Relaxed structures: NbCu2Al

In NbCu2Al, a fraction x of the Al atoms was replaced by Ga. Every composition used one cell of 16 atoms with 4 of these sites, and the atoms and the lattice relaxed.

NbCu2Al (P4/mmm), relaxed in BEEF-vdW (VASP):
{"group": "P4/mmm", "cell": {"a": 2.859, "c": 6.999}, "sites": [["Al", "1d", 0.5, 0.5, 0.5], ["Cu", "2g", 0, 0, 0.2764], ["Nb", "1c", 0.5, 0.5, 0]]}

Nb4Cu8Al3Ga (I4/mmm), relaxed in PBEsol (VASP):
{"group": "I4/mmm", "cell": {"a": 5.629, "c": 13.795}, "sites": [["Al", "2a", 0, 0, 0], ["Al", "4c", 0, 0.5, 0], ["Cu", "16m", 0.2499, 0.2499, 0.3875], ["Ga", "2b", 0, 0, 0.5], ["Nb", "4d", 0, 0.5, 0.25], ["Nb", "4e", 0, 0, 0.249]]}

Nb4Cu8Al3Ga (I4/mmm), relaxed in BEEF-vdW (VASP):
{"group": "I4/mmm", "cell": {"a": 5.71, "c": 14.083}, "sites": [["Al", "2a", 0, 0, 0], ["Al", "4c", 0, 0.5, 0], ["Cu", "16m", 0.2492, 0.2492, 0.1125], ["Ga", "2b", 0, 0, 0.5], ["Nb", "4d", 0, 0.5, 0.25], ["Nb", "4e", 0, 0, 0.2494]]}

Nb2Cu4AlGa (P4/mmm), relaxed in r2SCAN (VASP):
{"group": "P4/mmm", "cell": {"a": 4.0, "c": 6.925}, "sites": [["Al", "1d", 0.5, 0.5, 0.5], ["Cu", "4i", 0, 0.5, 0.2763], ["Ga", "1b", 0, 0, 0.5], ["Nb", "1a", 0, 0, 0], ["Nb", "1c", 0.5, 0.5, 0]]}

Nb2Cu4AlGa (P4/mmm), relaxed in PBEsol (VASP):
{"group": "P4/mmm", "cell": {"a": 3.969, "c": 6.94}, "sites": [["Al", "1d", 0.5, 0.5, 0.5], ["Cu", "4i", 0, 0.5, 0.274], ["Ga", "1b", 0, 0, 0.5], ["Nb", "1a", 0, 0, 0], ["Nb", "1c", 0.5, 0.5, 0]]}

Nb2Cu4AlGa (P4/mmm), relaxed in BEEF-vdW (VASP):
{"group": "P4/mmm", "cell": {"a": 4.03, "c": 7.093}, "sites": [["Al", "1d", 0.5, 0.5, 0.5], ["Cu", "4i", 0, 0.5, 0.2732], ["Ga", "1b", 0, 0, 0.5], ["Nb", "1a", 0, 0, 0], ["Nb", "1c", 0.5, 0.5, 0]]}

Nb4Cu8AlGa3 (I4/mmm), relaxed in PBEsol (VASP):
{"group": "I4/mmm", "cell": {"a": 5.608, "c": 13.923}, "sites": [["Al", "2a", 0, 0, 0], ["Cu", "16m", 0.2498, 0.2498, 0.3867], ["Ga", "2b", 0, 0, 0.5], ["Ga", "4c", 0, 0.5, 0], ["Nb", "4d", 0, 0.5, 0.25], ["Nb", "4e", 0, 0, 0.2491]]}

Nb4Cu8AlGa3 (I4/mmm), relaxed in BEEF-vdW (VASP):
{"group": "I4/mmm", "cell": {"a": 5.697, "c": 14.269}, "sites": [["Al", "2a", 0, 0, 0], ["Cu", "16m", 0.2493, 0.2493, 0.1142], ["Ga", "2b", 0, 0, 0.5], ["Ga", "4c", 0, 0.5, 0], ["Nb", "4d", 0, 0.5, 0.25], ["Nb", "4e", 0, 0, 0.2495]]}

NbCu2Ga (P4/mmm), relaxed in r2SCAN (VASP):
{"group": "P4/mmm", "cell": {"a": 2.823, "c": 6.985}, "sites": [["Cu", "2g", 0, 0, 0.2745], ["Ga", "1d", 0.5, 0.5, 0.5], ["Nb", "1c", 0.5, 0.5, 0]]}

NbCu2Ga (P4/mmm), relaxed in PBEsol (VASP):
{"group": "P4/mmm", "cell": {"a": 2.801, "c": 6.99}, "sites": [["Cu", "2g", 0, 0, 0.2726], ["Ga", "1d", 0.5, 0.5, 0.5], ["Nb", "1c", 0.5, 0.5, 0]]}

NbCu2Ga (P4/mmm), relaxed in BEEF-vdW (VASP):
{"group": "P4/mmm", "cell": {"a": 2.846, "c": 7.18}, "sites": [["Cu", "2g", 0, 0, 0.2699], ["Ga", "1d", 0.5, 0.5, 0.5], ["Nb", "1c", 0.5, 0.5, 0]]}
